Relaxed structures: BeZn2S2Se

Biaxial strain was applied to BeZn2S2Se in the (0001) plane. Positive strain is tensile. Indices refer to the conventional cell of the ordered crystal (P3m1). The atoms and the rest of the lattice relaxed, so that the only stress is the imposed one.

BeZn2S2Se (P3m1), relaxed in PBEsol (VASP):
{"group": "P3m1", "cell": {"a": 3.736, "c": 9.21}, "sites": [["Be", "1a", 0, 0, 0.9978], ["S", "1a", 0, 0, 0.7718], ["S", "1b", "1/3", "2/3", 0.0627], ["Se", "1c", "2/3", "1/3", 0.4212], ["Zn", "1b", "1/3", "2/3", 0.3128], ["Zn", "1c", "2/3", "1/3", 0.6837]]}

BeZn2S2Se (P3m1), relaxed in PBEsol+U (Quantum ESPRESSO):
{"group": "P3m1", "cell": {"a": 3.742, "c": 9.234}, "sites": [["Be", "1a", 0, 0, 0.9977], ["S", "1a", 0, 0, 0.7727], ["S", "1b", "1/3", "2/3", 0.062], ["Se", "1c", "2/3", "1/3", 0.4212], ["Zn", "1b", "1/3", "2/3", 0.3127], ["Zn", "1c", "2/3", "1/3", 0.6837]]}

BeZn2S2Se (P3m1), -1.5% biaxial strain in the (0001) plane, relaxed in PBEsol (VASP):
{"group": "P3m1", "cell": {"a": 3.68, "c": 9.291}, "sites": [["Be", "1a", 0, 0, 0.9975], ["S", "1a", 0, 0, 0.7736], ["S", "1b", "1/3", "2/3", 0.0634], ["Se", "1c", "2/3", "1/3", 0.4226], ["Zn", "1b", "1/3", "2/3", 0.3106], ["Zn", "1c", "2/3", "1/3", 0.6823]]}

BeZn2S2Se (P3m1), -1.5% biaxial strain in the (0001) plane, relaxed in PBEsol+U (Quantum ESPRESSO):
{"group": "P3m1", "cell": {"a": 3.686, "c": 9.314}, "sites": [["Be", "1a", 0, 0, 0.9975], ["S", "1a", 0, 0, 0.7744], ["S", "1b", "1/3", "2/3", 0.0627], ["Se", "1c", "2/3", "1/3", 0.4226], ["Zn", "1b", "1/3", "2/3", 0.3107], ["Zn", "1c", "2/3", "1/3", 0.6821]]}

BeZn2S2Se (P3m1), +1.5% biaxial strain in the (0001) plane, relaxed in PBEsol (VASP):
{"group": "P3m1", "cell": {"a": 3.792, "c": 9.132}, "sites": [["Be", "1a", 0, 0, 0.998], ["S", "1a", 0, 0, 0.7702], ["S", "1b", "1/3", "2/3", 0.062], ["Se", "1c", "2/3", "1/3", 0.4198], ["Zn", "1b", "1/3", "2/3", 0.3148], ["Zn", "1c", "2/3", "1/3", 0.6852]]}

BeZn2S2Se (P3m1), +1.5% biaxial strain in the (0001) plane, relaxed in PBEsol+U (Quantum ESPRESSO):
{"group": "P3m1", "cell": {"a": 3.798, "c": 9.157}, "sites": [["Be", "1a", 0, 0, 0.9979], ["S", "1a", 0, 0, 0.7711], ["S", "1b", "1/3", "2/3", 0.0614], ["Se", "1c", "2/3", "1/3", 0.4198], ["Zn", "1b", "1/3", "2/3", 0.3147], ["Zn", "1c", "2/3", "1/3", 0.6851]]}

BeZn2S2Se (P3m1), +3% biaxial strain in the (0001) plane, relaxed in PBEsol (VASP):
{"group": "P3m1", "cell": {"a": 3.848, "c": 9.056}, "sites": [["Be", "1a", 0, 0, 0.9981], ["S", "1a", 0, 0, 0.7688], ["S", "1b", "1/3", "2/3", 0.0614], ["Se", "1c", "2/3", "1/3", 0.4185], ["Zn", "1b", "1/3", "2/3", 0.3167], ["Zn", "1c", "2/3", "1/3", 0.6866]]}

BeZn2S2Se (P3m1), +3% biaxial strain in the (0001) plane, relaxed in PBEsol+U (Quantum ESPRESSO):
{"group": "P3m1", "cell": {"a": 3.855, "c": 9.081}, "sites": [["Be", "1a", 0, 0, 0.9979], ["S", "1a", 0, 0, 0.7696], ["S", "1b", "1/3", "2/3", 0.0608], ["Se", "1c", "2/3", "1/3", 0.4185], ["Zn", "1b", "1/3", "2/3", 0.3166], ["Zn", "1c", "2/3", "1/3", 0.6865]]}

BeZn2S2Se (P3m1), +3% biaxial strain in the (0001) plane, other dimensions held, relaxed in PBEsol (VASP):
{"group": "P3m1", "cell": {"a": 3.848, "c": 9.21}, "sites": [["Be", "1a", 0, 0, 0.9971], ["S", "1a", 0, 0, 0.7697], ["S", "1b", "1/3", "2/3", 0.0627], ["Se", "1c", "2/3", "1/3", 0.4192], ["Zn", "1b", "1/3", "2/3", 0.3159], ["Zn", "1c", "2/3", "1/3", 0.6853]]}

BeZn2S2Se (P3m1), +3% biaxial strain in the (0001) plane, other dimensions held, relaxed in PBEsol+U (Quantum ESPRESSO):
{"group": "P3m1", "cell": {"a": 3.855, "c": 9.234}, "sites": [["Be", "1a", 0, 0, 0.997], ["S", "1a", 0, 0, 0.7706], ["S", "1b", "1/3", "2/3", 0.062], ["Se", "1c", "2/3", "1/3", 0.4193], ["Zn", "1b", "1/3", "2/3", 0.3158], ["Zn", "1c", "2/3", "1/3", 0.6854]]}
